Relaxed structures: Mg3ZrCu4

In Mg3ZrCu4, one Zr atom in 4 was replaced by Sc, Ti or Mo. All runs used one cell of 32 atoms, in which the atoms and the lattice relaxed.

Mg3ZrCu4 (R-3m), relaxed in PBEsol:
{"group": "R-3m", "cell": {"a": 4.435, "c": 21.878}, "sites": [["Cu", "6c", 0, 0, 0.125], ["Cu", "6c", 0, 0, 0.3767], ["Mg", "3a", 0, 0, 0], ["Mg", "6c", 0, 0, 0.2517], ["Zr", "3b", 0, 0, 0.5]]}

Sc substituting for Zr in Mg3ZrCu4 (R-3m), 1 in 4, relaxed in r2SCAN:
{"group": "R-3m", "cell": {"a": 8.924, "c": 21.897}, "sites": [["Cu", "6c", 0, 0, 0.1248], ["Cu", "6c", 0, 0, 0.3745], ["Cu", "18h", 0.0001, 0.5, 0.876], ["Cu", "18h", 0.0008, 0.5004, 0.375], ["Mg", "3b", 0, 0, 0.5], ["Mg", "6c", 0, 0, 0.2481], ["Mg", "9d", 0, 0.5, 0.5], ["Mg", "18h", 0.0009, 0.5004, 0.7517], ["Sc", "3a", 0, 0, 0], ["Zr", "9e", 0, 0.5, 0]]}

Sc substituting for Zr in Mg3ZrCu4 (R-3m), 1 in 4, relaxed in PBEsol:
{"group": "R-3m", "cell": {"a": 8.884, "c": 21.78}, "sites": [["Cu", "6c", 0, 0, 0.1258], ["Cu", "6c", 0, 0, 0.3754], ["Cu", "18h", 0, 0.5, 0.3761], ["Cu", "18h", 0.0008, 0.5004, 0.8747], ["Mg", "3a", 0, 0, 0], ["Mg", "6c", 0, 0, 0.2516], ["Mg", "9e", 0, 0.5, 0], ["Mg", "18h", 0.0008, 0.5004, 0.2513], ["Sc", "3b", 0, 0, 0.5], ["Zr", "9d", 0, 0.5, 0.5]]}

Ti substituting for Zr in Mg3ZrCu4 (R-3m), 1 in 4, relaxed in r2SCAN:
{"group": "R-3m", "cell": {"a": 8.87, "c": 21.882}, "sites": [["Cu", "6c", 0, 0, 0.1233], ["Cu", "6c", 0, 0, 0.3802], ["Cu", "18h", 0.0022, 0.5011, 0.6239], ["Cu", "18h", 0.0117, 0.5059, 0.1271], ["Mg", "3a", 0, 0, 0], ["Mg", "6c", 0, 0, 0.2523], ["Mg", "9e", 0, 0.5, 0], ["Mg", "18h", 0.0026, 0.5013, 0.2519], ["Ti", "3b", 0, 0, 0.5], ["Zr", "9d", 0, 0.5, 0.5]]}

Ti substituting for Zr in Mg3ZrCu4 (R-3m), 1 in 4, relaxed in PBEsol:
{"group": "R-3m", "cell": {"a": 8.832, "c": 21.766}, "sites": [["Cu", "6c", 0, 0, 0.1238], ["Cu", "6c", 0, 0, 0.3802], ["Cu", "18h", 0.0021, 0.501, 0.6237], ["Cu", "18h", 0.0112, 0.5056, 0.1273], ["Mg", "3a", 0, 0, 0], ["Mg", "6c", 0, 0, 0.2517], ["Mg", "9e", 0, 0.5, 0], ["Mg", "18h", 0.0022, 0.5011, 0.2516], ["Ti", "3b", 0, 0, 0.5], ["Zr", "9d", 0, 0.5, 0.5]]}

Mo substituting for Zr in Mg3ZrCu4 (R-3m), 1 in 4, relaxed in r2SCAN:
{"group": "R-3m", "cell": {"a": 8.845, "c": 21.923}, "sites": [["Cu", "6c", 0, 0, 0.1179], ["Cu", "6c", 0, 0, 0.379], ["Cu", "18h", 0.0049, 0.5025, 0.1236], ["Cu", "18h", 0.0143, 0.5072, 0.6266], ["Mg", "3b", 0, 0, 0.5], ["Mg", "6c", 0, 0, 0.2474], ["Mg", "9d", 0, 0.5, 0.5], ["Mg", "18h", 0.004, 0.502, 0.7515], ["Mo", "3a", 0, 0, 0], ["Zr", "9e", 0, 0.5, 0]]}

Mo substituting for Zr in Mg3ZrCu4 (R-3m), 1 in 4, relaxed in PBEsol:
{"group": "R-3m", "cell": {"a": 8.808, "c": 21.806}, "sites": [["Cu", "6c", 0, 0, 0.1218], ["Cu", "6c", 0, 0, 0.3818], ["Cu", "18h", 0.0043, 0.5022, 0.6235], ["Cu", "18h", 0.013, 0.5065, 0.1267], ["Mg", "3a", 0, 0, 0], ["Mg", "6c", 0, 0, 0.252], ["Mg", "9e", 0, 0.5, 0], ["Mg", "18h", 0.0039, 0.5019, 0.2511], ["Mo", "3b", 0, 0, 0.5], ["Zr", "9d", 0, 0.5, 0.5]]}
